Crystal record: KLi2P (Pmmn)

This crystal was modelled from KLi2As (Pmmn) by replacing As by P.

VASP relaxed the cell in PBEsol, with PBE PAW potentials (Li_sv, P, K_sv), a 520 eV cutoff, Gaussian smearing of 0.02 eV. A copy was also relaxed with the hybrid HSE06 (VASP), the machine-learned potential PET-OMAD-S+D3(BJ) and r2SCAN (VASP).

Computing times, on virtual CPUs of a shared Intel Xeon server
Method | k-points | One run
PBEsol (VASP) | 6×4×4 | not given
r2SCAN (VASP) | 6×4×4 | not given
TASK (GPAW) | 6×4×4 | 90 s on 2 CPUs
HSEsol (VASP) | 4×2×3 | not given
HSE06 (VASP) | 4×3×3 | not given
PET-OMAD-S+D3(BJ) | n/a | under 1 s on 1 CPU
One run is the wall time to compute the 8-atom cell from scratch, at fixed geometry with those k-points, plus any analysis of its bands, orbitals and charges, which differs between methods. Semilocal runs correct the energies, forces and stresses of HSE06 (VASP) for a coarse k-mesh, and a single run's time leaves them out.

The formation energy's elemental references include orthorhombic P. The HSE06 k-mesh is coarse, which can put its gap about 0.05 eV off.

The crystal is orthorhombic (Pmmn). Its primitive cell in extended XYZ format, in Å:
8
Lattice="4.2997 0 0 0 6.4339 0 0 0 6.1333" pbc="T T T"
Li 2.15 1.952 3.661
Li 0 1.265 2.472
Li 2.15 4.482 3.661
Li 0 5.169 2.472
K 2.15 3.217 0.591
K 0 0 5.542
P 2.15 0 2.084
P 0 3.217 4.049

At 0 K, PBEsol finds no imaginary vibration at the zone centre.

Property | PBEsol | HSE06 | PET-OMAD-S+D3(BJ) | r2SCAN
Band gap (eV) | 1.02 | 1.71 | n/a | 1.47
Formation energy (eV/atom) | −0.548 | −0.609 | −0.596 | −0.674
Volume per atom (Å³) | 21.21 | 21.53 | 19.64 | 21.55
Bulk modulus (GPa) | 24 | n/a | 26 | n/a
Harmonic-mean electron mass (m_e) | 0.303 | 0.317 | n/a | 0.344
Shear modulus (GPa) | 15 | n/a | 17 | n/a
Debye temperature from elasticity (K) | 361 | n/a | 374 | n/a
Highest TO phonon at Γ (cm⁻¹) | 476 | n/a | 500 | n/a

In PBEsol the gap is direct; the valence edge is mainly P p; the conduction edge is mainly P s and K s. TASK in the program GPAW disagrees on the band gap, giving 2.92 eV.